Relaxed structures: Ti7V3Si6

In Ti7V3Si6, one V atom in 6 was replaced by Nb or Mo. All runs used one cell of 32 atoms, in which the atoms and the lattice relaxed.

Ti7V3Si6 (P-62m), spin-polarized, relaxed in r2SCAN:
{"group": "P-62m", "cell": {"a": 7.375, "c": 5.057}, "sites": [["Si", "3f", 0, 0.6062, 0], ["Si", "3g", 0, 0.3817, 0.5], ["Ti", "3f", 0, 0.2449, 0], ["Ti", "4h", "1/3", "2/3", 0.2515], ["V", "3g", 0, 0.7333, 0.5]]}

Ti7V3Si6 (P-62m), spin-polarized, relaxed in PBEsol:
{"group": "P-62m", "cell": {"a": 7.313, "c": 4.996}, "sites": [["Si", "3f", 0, 0.395, 0], ["Si", "3g", 0, 0.6176, 0.5], ["Ti", "3f", 0, 0.7583, 0], ["Ti", "4h", "1/3", "2/3", 0.2518], ["V", "3g", 0, 0.2655, 0.5]]}

Ti7V3Si6 (P-62m), spin-polarized, relaxed in HSEsol:
{"group": "P-62m", "cell": {"a": 7.317, "c": 5.02}, "sites": [["Si", "3f", 0, 0.6062, 0], ["Si", "3g", 0, 0.3816, 0.5], ["Ti", "3f", 0, 0.2455, 0], ["Ti", "4h", "1/3", "2/3", 0.2518], ["V", "3g", 0, 0.7325, 0.5]]}

Nb substituting for V in Ti7V3Si6 (P-62m), 1 in 6, spin-polarized, relaxed in r2SCAN:
{"group": "Amm2", "cell": {"a": 10.132, "b": 12.87, "c": 7.354}, "sites": [["Nb", "2b", 0.5, 0, 0.2502], ["Si", "2a", 0, 0, 0.6195], ["Si", "2b", 0.5, 0, 0.6173], ["Si", "4c", 0.2474, 0, 0.3943], ["Si", "4d", 0, 0.1907, 0.191], ["Si", "4e", 0.5, 0.1967, 0.1906], ["Si", "8f", 0.2513, 0.1968, 0.8037], ["Ti", "4c", 0.2508, 0, 0.759], ["Ti", "8f", 0.1241, 0.1667, 0.5007], ["Ti", "8f", 0.2485, 0.1238, 0.1242], ["Ti", "8f", 0.3752, 0.1655, 0.4986], ["V", "2a", 0, 0, 0.2662], ["V", "4d", 0, 0.134, 0.8662], ["V", "4e", 0.5, 0.1321, 0.8678]]}

Nb substituting for V in Ti7V3Si6 (P-62m), 1 in 6, spin-polarized, relaxed in PBEsol:
{"group": "Amm2", "cell": {"a": 10.007, "b": 12.837, "c": 7.252}, "sites": [["Nb", "2a", 0, 0, 0.7634], ["Si", "2a", 0, 0, 0.3835], ["Si", "2b", 0.5, 0, 0.382], ["Si", "4c", 0.2541, 0, 0.6032], ["Si", "4d", 0, 0.1981, 0.8096], ["Si", "4e", 0.5, 0.1913, 0.809], ["Si", "8f", 0.2488, 0.1972, 0.1964], ["Ti", "4c", 0.2485, 0, 0.2319], ["Ti", "8f", 0.1251, 0.1647, 0.5018], ["Ti", "8f", 0.2517, 0.1238, 0.8759], ["Ti", "8f", 0.3762, 0.1662, 0.4992], ["V", "2b", 0.5, 0, 0.7389], ["V", "4d", 0, 0.1323, 0.132], ["V", "4e", 0.5, 0.1338, 0.134]]}

Mo substituting for V in Ti7V3Si6 (P-62m), 1 in 6, spin-polarized, relaxed in r2SCAN:
{"group": "Amm2", "cell": {"a": 10.107, "b": 12.77, "c": 7.387}, "sites": [["Mo", "2a", 0, 0, 0.2679], ["Si", "2a", 0, 0, 0.6199], ["Si", "2b", 0.5, 0, 0.6181], ["Si", "4c", 0.2486, 0, 0.3946], ["Si", "4d", 0, 0.1926, 0.1912], ["Si", "4e", 0.5, 0.1906, 0.19], ["Si", "8f", 0.2495, 0.1971, 0.803], ["Ti", "4c", 0.2513, 0, 0.7554], ["Ti", "8f", 0.1242, 0.1667, 0.5002], ["Ti", "8f", 0.2492, 0.1219, 0.1216], ["Ti", "8f", 0.3756, 0.1666, 0.4996], ["V", "2b", 0.5, 0, 0.2665], ["V", "4d", 0, 0.1332, 0.8679], ["V", "4e", 0.5, 0.1334, 0.8659]]}

Mo substituting for V in Ti7V3Si6 (P-62m), 1 in 6, spin-polarized, relaxed in PBEsol:
{"group": "Amm2", "cell": {"a": 9.99, "b": 12.666, "c": 7.329}, "sites": [["Mo", "2b", 0.5, 0, 0.7325], ["Si", "2a", 0, 0, 0.3834], ["Si", "2b", 0.5, 0, 0.3787], ["Si", "4c", 0.2495, 0, 0.6043], ["Si", "4d", 0, 0.1911, 0.8094], ["Si", "4e", 0.5, 0.1937, 0.8084], ["Si", "8f", 0.2505, 0.1977, 0.1978], ["Ti", "4c", 0.2484, 0, 0.2419], ["Ti", "8f", 0.1242, 0.1669, 0.5004], ["Ti", "8f", 0.2506, 0.1202, 0.8801], ["Ti", "8f", 0.3757, 0.1663, 0.5], ["V", "2a", 0, 0, 0.7352], ["V", "4d", 0, 0.1326, 0.1334], ["V", "4e", 0.5, 0.1328, 0.131]]}
